Relaxed structures: NiZn6

In NiZn6, one Zn atom in 24 (next to 2 Ni and 7 Zn) was replaced by Al or Cd. All runs used one cell of 28 atoms, in which the atoms and the lattice relaxed.

NiZn6 (Cmcm), relaxed in HSE06:
{"group": "Cmcm", "cell": {"a": 7.361, "b": 6.511, "c": 8.434}, "sites": [["Ni", "4c", 0, 0.0342, 0.25], ["Zn", "8e", 0.1791, 0, 0], ["Zn", "8f", 0, 0.342, 0.0836], ["Zn", "8g", 0.1893, 0.2862, 0.75]]}

NiZn6 (Cmcm), relaxed in HISS:
{"group": "Cmcm", "cell": {"a": 7.319, "b": 6.485, "c": 8.374}, "sites": [["Ni", "4c", 0, 0.0339, 0.25], ["Zn", "8e", 0.1792, 0, 0], ["Zn", "8f", 0, 0.3407, 0.0823], ["Zn", "8g", 0.1893, 0.2869, 0.75]]}

Al substituting for Zn (next to 2 Ni and 7 Zn) in NiZn6 (Cmcm), 1 in 24, relaxed in r2SCAN:
28
Lattice="0.016 6.3411 0 -7.2556 -0.018 0 3.6198 -3.1615 8.4332" pbc="T T T"
Zn -4.915 3.188 0
Zn -5.947 6.301 0.005
Zn 0.024 2.203 0.725
Zn -3.618 5.376 0.778
Ni -0.042 0.224 2.108
Zn -5.018 1.301 2.108
Al -2.265 1.302 2.108
Ni -3.59 3.322 2.108
Zn -5.885 4.481 2.108
Zn -1.34 4.476 2.108
Zn -3.634 -0.965 3.439
Zn 0.024 2.203 3.491
Zn -1.303 -0.018 4.238
Zn 1.292 -0.022 4.211
Zn -4.915 3.188 4.217
Zn -2.314 3.192 4.235
Zn -3.628 0.97 4.947
Zn 0.013 4.124 5.001
Zn -2.264 -1.336 6.345
Zn 2.265 -1.31 6.323
Ni -0.003 -0.2 6.326
Zn 1.372 1.844 6.305
Zn -1.355 1.852 6.327
Ni -3.622 2.961 6.324
Zn -3.623 0.945 7.649
Zn -0.008 -2.191 7.703
Zn 1.306 0.03 8.415
Zn 2.333 3.161 8.412

Al substituting for Zn (next to 2 Ni and 7 Zn) in NiZn6 (Cmcm), 1 in 24, relaxed in PBEsol:
28
Lattice="0.015 6.3154 0 -7.2323 -0.0168 0 3.6086 -3.1493 8.392" pbc="T T T"
Zn -4.901 3.167 0.001
Zn -5.926 6.281 0.006
Zn 0.022 2.195 0.723
Zn -3.611 5.35 0.769
Ni -0.044 0.219 2.098
Zn -5.002 1.292 2.098
Al -2.266 1.292 2.098
Ni -3.581 3.309 2.098
Zn -1.329 4.444 2.098
Zn -5.876 4.452 2.098
Zn -3.626 -0.965 3.427
Zn 0.022 2.195 3.473
Zn -1.302 -0.021 4.217
Zn 1.291 -0.018 4.19
Zn -4.901 3.167 4.195
Zn -2.303 3.182 4.218
Zn -3.614 0.961 4.932
Zn 0.016 4.11 4.975
Zn -2.265 -1.315 6.315
Zn 2.268 -1.293 6.292
Ni 0 -0.196 6.295
Zn -1.341 1.856 6.296
Zn 1.359 1.851 6.273
Ni -3.609 2.953 6.293
Zn -3.608 0.943 7.613
Zn -0.006 -2.188 7.656
Zn 1.306 0.033 8.371
Zn 2.321 3.145 8.371

Al substituting for Zn (next to 2 Ni and 7 Zn) in NiZn6 (Cmcm), 1 in 24, relaxed in r2SCAN+rVV10:
28
Lattice="0.0149 6.3124 0 -7.2285 -0.0167 0 3.6068 -3.1478 8.3844" pbc="T T T"
Zn -4.9 3.172 0
Zn -5.924 6.274 0.005
Zn 0.022 2.19 0.718
Zn -3.609 5.348 0.77
Ni -0.043 0.216 2.096
Zn -4.999 1.288 2.096
Al -2.261 1.29 2.096
Ni -3.58 3.304 2.096
Zn -1.332 4.444 2.096
Zn -5.871 4.451 2.096
Zn -3.624 -0.965 3.423
Zn 0.022 2.19 3.474
Zn -1.301 -0.022 4.213
Zn 1.29 -0.021 4.187
Zn -4.9 3.172 4.192
Zn -2.302 3.182 4.212
Zn -3.613 0.969 4.917
Zn 0.015 4.108 4.973
Zn -2.259 -1.318 6.31
Zn 2.263 -1.293 6.287
Ni -0.001 -0.193 6.289
Zn 1.363 1.847 6.267
Zn -1.344 1.855 6.289
Ni -3.608 2.955 6.287
Zn -3.607 0.943 7.604
Zn -0.006 -2.179 7.66
Zn 1.305 0.034 8.365
Zn 2.321 3.142 8.363

Al substituting for Zn (next to 2 Ni and 7 Zn) in NiZn6 (Cmcm), 1 in 24, relaxed in HSE06:
28
Lattice="0.024 6.4517 0 -7.3672 -0.0271 0 3.6716 -3.2123 8.4923" pbc="T T T"
Zn -4.978 3.226 0.002
Zn -6.038 6.412 0.007
Zn 0.03 2.225 0.71
Zn -3.667 5.441 0.761
Ni -0.059 0.244 2.123
Zn -5.088 1.325 2.123
Al -2.281 1.354 2.123
Ni -3.629 3.373 2.123
Zn -5.966 4.568 2.123
Zn -1.359 4.567 2.123
Zn -3.691 -1.011 3.485
Zn 0.03 2.225 3.536
Zn 1.305 -0.012 4.239
Zn -4.978 3.226 4.244
Zn -1.323 -0.007 4.267
Zn -2.35 3.236 4.27
Zn -3.686 0.993 4.978
Zn 0.018 4.228 4.995
Zn -2.299 -1.376 6.383
Zn 2.291 -1.35 6.361
Ni -0.003 -0.214 6.368
Zn -1.381 1.862 6.377
Zn 1.397 1.864 6.355
Ni -3.674 2.999 6.371
Zn -3.677 0.989 7.743
Zn -0.015 -2.22 7.761
Zn 1.321 0.023 8.468
Zn 2.373 3.233 8.472

Al substituting for Zn (next to 2 Ni and 7 Zn) in NiZn6 (Cmcm), 1 in 24, relaxed in HISS:
28
Lattice="0.0232 6.43 0 -7.3276 -0.0262 0 3.6522 -3.2019 8.4264" pbc="T T T"
Zn -4.953 3.217 0.001
Zn -6.005 6.389 0.007
Zn 0.03 2.206 0.687
Zn -3.649 5.413 0.743
Ni -0.06 0.242 2.107
Zn -5.066 1.319 2.107
Al -2.264 1.354 2.107
Ni -3.611 3.36 2.107
Zn -1.355 4.549 2.107
Zn -5.933 4.55 2.107
Zn -3.672 -1.017 3.471
Zn 0.03 2.206 3.526
Zn -1.318 -0.01 4.234
Zn 1.299 -0.015 4.206
Zn -4.953 3.217 4.212
Zn -2.336 3.229 4.239
Zn -3.666 1.001 4.923
Zn 0.019 4.222 4.946
Zn -2.283 -1.369 6.335
Zn 2.277 -1.344 6.313
Ni -0.002 -0.211 6.318
Zn -1.375 1.858 6.327
Zn 1.393 1.859 6.304
Ni -3.654 2.991 6.321
Zn -0.014 -2.201 7.717
Zn -3.657 0.994 7.693
Zn 1.317 0.027 8.4
Zn 2.358 3.218 8.406

Cd substituting for Zn (next to 2 Ni and 7 Zn) in NiZn6 (Cmcm), 1 in 24, relaxed in r2SCAN:
28
Lattice="-0.0367 6.4737 0 -7.3072 0.0415 0 3.672 -3.2576 8.3547" pbc="T T T"
Zn -5.999 6.505 -0.001
Zn -0.036 2.163 0.599
Zn -3.702 5.46 0.611
Ni 0.036 0.199 2.089
Cd -2.393 1.315 2.089
Zn -5.196 1.564 2.089
Ni -3.712 3.556 2.089
Zn -5.927 4.696 2.089
Zn -1.436 4.654 2.089
Zn -3.665 -1.014 3.566
Zn -0.036 2.163 3.579
Zn -1.286 -0.082 4.2
Zn 1.345 -0.01 4.178
Zn -4.988 3.252 4.179
Zn -2.342 3.309 4.187
Zn -3.633 1.049 4.898
Zn 0.01 4.238 4.907
Zn 1.383 1.853 6.244
Zn -2.252 -1.364 6.288
Zn 2.294 -1.388 6.282
Ni 0.017 -0.207 6.27
Zn -1.378 1.87 6.25
Ni -3.655 3.051 6.262
Zn 0.039 -2.209 7.634
Zn -3.625 1.022 7.625
Zn 1.33 0.051 8.345
Zn 2.349 3.134 8.332
Zn -1.316 -0.006 8.353

Cd substituting for Zn (next to 2 Ni and 7 Zn) in NiZn6 (Cmcm), 1 in 24, relaxed in PBEsol:
28
Lattice="-0.034 6.4315 0 -7.2775 0.0383 0 3.6557 -3.2349 8.3153" pbc="T T T"
Zn -0.032 2.176 0.648
Zn -3.691 5.439 0.647
Ni 0.036 0.19 2.079
Cd -2.382 1.293 2.079
Zn -5.133 1.498 2.079
Ni -3.694 3.52 2.079
Zn -5.931 4.619 2.079
Zn -1.397 4.582 2.079
Zn -3.657 -0.992 3.51
Zn -0.032 2.176 3.509
Zn -1.282 -0.074 4.179
Zn 1.335 -0.003 4.163
Zn -4.967 3.229 4.16
Zn -2.335 3.288 4.17
Zn -3.616 1.031 4.883
Zn 0.011 4.205 4.89
Ni 0.013 -0.205 6.241
Zn -1.36 1.876 6.221
Zn 1.362 1.86 6.216
Ni -3.643 3.03 6.232
Zn 2.296 -1.359 6.252
Zn -2.26 -1.337 6.257
Zn 0.04 -2.204 7.59
Zn -3.611 1.009 7.583
Zn -2.287 -3.199 8.31
Zn -1.311 -0.006 8.313
Zn 1.321 0.053 8.303
Zn 2.339 3.123 8.294

Cd substituting for Zn (next to 2 Ni and 7 Zn) in NiZn6 (Cmcm), 1 in 24, relaxed in r2SCAN+rVV10:
28
Lattice="-0.0359 6.4376 0 -7.2748 0.0405 0 3.6554 -3.2391 8.3068" pbc="T T T"
Zn -0.036 2.158 0.61
Zn -3.687 5.43 0.615
Ni 0.036 0.191 2.077
Cd -2.386 1.295 2.077
Zn -5.158 1.533 2.077
Ni -3.693 3.529 2.077
Zn -5.914 4.644 2.077
Zn -1.413 4.605 2.077
Zn -3.651 -1.007 3.538
Zn -0.036 2.158 3.543
Zn -1.282 -0.08 4.175
Zn 1.34 -0.007 4.155
Zn -4.967 3.232 4.155
Zn -2.33 3.289 4.164
Zn -3.615 1.04 4.874
Zn 0.011 4.215 4.882
Zn 2.292 -1.363 6.245
Ni 0.015 -0.2 6.234
Zn -1.364 1.876 6.215
Zn 1.366 1.859 6.209
Ni -3.641 3.039 6.226
Zn -2.253 -1.34 6.251
Zn 0.041 -2.199 7.586
Zn -3.608 1.016 7.578
Zn -2.28 -3.206 8.305
Zn -1.312 -0.007 8.305
Zn 1.325 0.05 8.297
Zn 2.337 3.118 8.286

Cd substituting for Zn (next to 2 Ni and 7 Zn) in NiZn6 (Cmcm), 1 in 24, relaxed in HSE06:
28
Lattice="-0.0312 6.5596 0 -7.4058 0.0353 0 3.7185 -3.2975 8.4534" pbc="T T T"
Zn -0.025 2.211 0.651
Zn -3.747 5.54 0.658
Ni 0.04 0.208 2.113
Cd -2.403 1.346 2.113
Zn -5.219 1.529 2.113
Ni -3.761 3.597 2.113
Zn -6.022 4.732 2.113
Zn -1.438 4.704 2.113
Zn -3.716 -1.02 3.568
Zn -0.025 2.211 3.575
Zn -1.293 -0.063 4.25
Zn 1.343 -0.007 4.232
Zn -5.039 3.296 4.229
Zn -2.391 3.345 4.239
Zn -3.687 1.061 4.951
Zn 0.005 4.302 4.955
Ni 0.012 -0.225 6.343
Zn -1.395 1.886 6.328
Zn 1.4 1.868 6.322
Ni -3.707 3.072 6.337
Zn -2.287 -1.394 6.358
Zn 2.324 -1.412 6.352
Zn 0.032 -2.236 7.729
Zn -3.682 1.04 7.725
Zn 1.327 0.048 8.441
Zn 2.394 3.2 8.43
Zn -2.375 3.291 8.449
Zn -1.321 -0.001 8.451

Cd substituting for Zn (next to 2 Ni and 7 Zn) in NiZn6 (Cmcm), 1 in 24, relaxed in HISS:
28
Lattice="-0.0311 6.5311 0 -7.3614 0.0352 0 3.6962 -3.2832 8.4006" pbc="T T T"
Zn -0.024 2.192 0.631
Zn -3.724 5.508 0.64
Ni 0.039 0.205 2.1
Cd -2.389 1.337 2.1
Zn -5.194 1.522 2.1
Ni -3.737 3.581 2.1
Zn -5.983 4.708 2.1
Zn -1.433 4.683 2.1
Zn -3.692 -1.023 3.56
Zn -0.024 2.192 3.569
Zn -1.287 -0.064 4.223
Zn 1.336 -0.008 4.204
Zn -5.009 3.281 4.202
Zn -2.375 3.33 4.213
Zn -3.664 1.064 4.913
Zn 0.006 4.289 4.919
Zn -2.272 -1.383 6.319
Zn 2.309 -1.399 6.312
Ni 0.012 -0.221 6.304
Zn -1.387 1.884 6.289
Zn 1.393 1.865 6.282
Ni -3.684 3.062 6.297
Zn 0.032 -2.22 7.688
Zn -3.66 1.041 7.682
Zn -1.313 -0.002 8.399
Zn 1.321 0.047 8.388
Zn 2.379 3.184 8.378
Zn -2.36 3.275 8.397
